GaAl3BN5 (R3m)

This crystal was built from InAl3BN5 (R3m; itself made from AlN by substitution) by replacing In by Ga.

We optimised the atoms and lattice with plane-wave HSE06 in VASP, keeping the symmetry. For comparison we relaxed it with r2SCAN (VASP) and the machine-learned potential PET-OMAD-S.

Computing times, on virtual CPUs of a shared Intel Xeon server
Method | k-points | One run
HSE06 (VASP) | 5×5×5 | 15 min on 16 CPUs
r2SCAN (VASP) | 10×10×10 | 3.6 min on 2 CPUs
TASK (VASP) | 10×10×10 | 4.5 min on 1 CPU
mBJ (VASP) | 10×10×10 | 4.8 min on 1 CPU
HSEsol (VASP) | 5×5×5 | 9.4 min on 16 CPUs
HSE06+BSE (VASP) | 9×9×9 | 93 min on 16 CPUs
PET-OMAD-S | n/a | under 1 s on 1 CPU
One run is the wall time to compute the 10-atom cell from scratch, at fixed geometry with those k-points, plus any analysis of its bands, orbitals and charges, which differs between methods. Semilocal runs correct the energies, forces and stresses of HSE06 (VASP) and HSEsol (VASP) for a coarse k-mesh, and a single run's time leaves them out. The time of a method with +BSE in its name includes its semilocal bands and screening, but not the run whose gap it borrows.

A machine-learned potential finds that this structure, once disturbed, distorts and gains at least 59 meV per atom. The HSE06 k-mesh is coarse, which can put its gap about 0.05 eV off.

The crystal is trigonal (R3m). Its primitive cell in JSON:
{"lattice_angstrom": [[3.0159, 0.0, 0.0], [-1.5079, -2.6118, 0.0], [0.0, 1.7412, -12.3102]], "species": ["B", "N", "N", "N", "N", "N", "Al", "Al", "Al", "Ga"], "fractional": [[0.1961, 0.3922, 0.5883], [0.3512, 0.7024, 0.0536], [0.7534, 0.5068, 0.2603], [0.1551, 0.3101, 0.4652], [0.5434, 0.0867, 0.63], [0.9494, 0.8987, 0.8481], [0.9997, 0.9995, 0.9992], [0.4018, 0.8037, 0.2055], [0.804, 0.6081, 0.4121], [0.5959, 0.1917, 0.7876]]}

Property | Method and value
Band gap (eV) | HSE06 gives 3.77, r2SCAN gives 3.04
Formation energy (eV/atom) | HSE06 gives −1.087, r2SCAN gives −1.198, PET-OMAD-S gives −1.078
Volume per atom (Å³) | HSE06 gives 9.70, r2SCAN gives 9.75, PET-OMAD-S gives 9.76
Bulk modulus (GPa) | PET-OMAD-S gives 209
Harmonic-mean electron mass (m_e) | r2SCAN gives 0.407

In HSE06 the gap is indirect. Excitons were added by the Bethe-Salpeter equation (HSE06+BSE, in VASP), on r2SCAN bands moved rigidly to the gap of HSE06. In tests, such excitons' binding energies lay 10 to 90% above those of published calculations. The ions are held still. In a polar crystal their screening weakens the real binding, at times severalfold if it is well under 1 eV. The equation's k-mesh and limited bands can put its refractive index 5% off, or 10% near the absorption edge. HSE06's gap is often 1 to 3 eV too narrow in a wide-gap crystal, and about 1 eV in a thin film, which puts the excitons too low by as much, and an index up to 15% too high. In HSE06+BSE, the lowest direct exciton's binding energy is 0.40 eV, the lowest bright exciton's energy is 4.03 eV and the mean refractive index at 589 nm is 2.18. The binding energy counts from the smallest direct gap, and that exciton is bright.

At 0 K, PET-OMAD-S finds it unstable, with imaginary vibration in a supercell of 40 atoms (down to 127i cm⁻¹).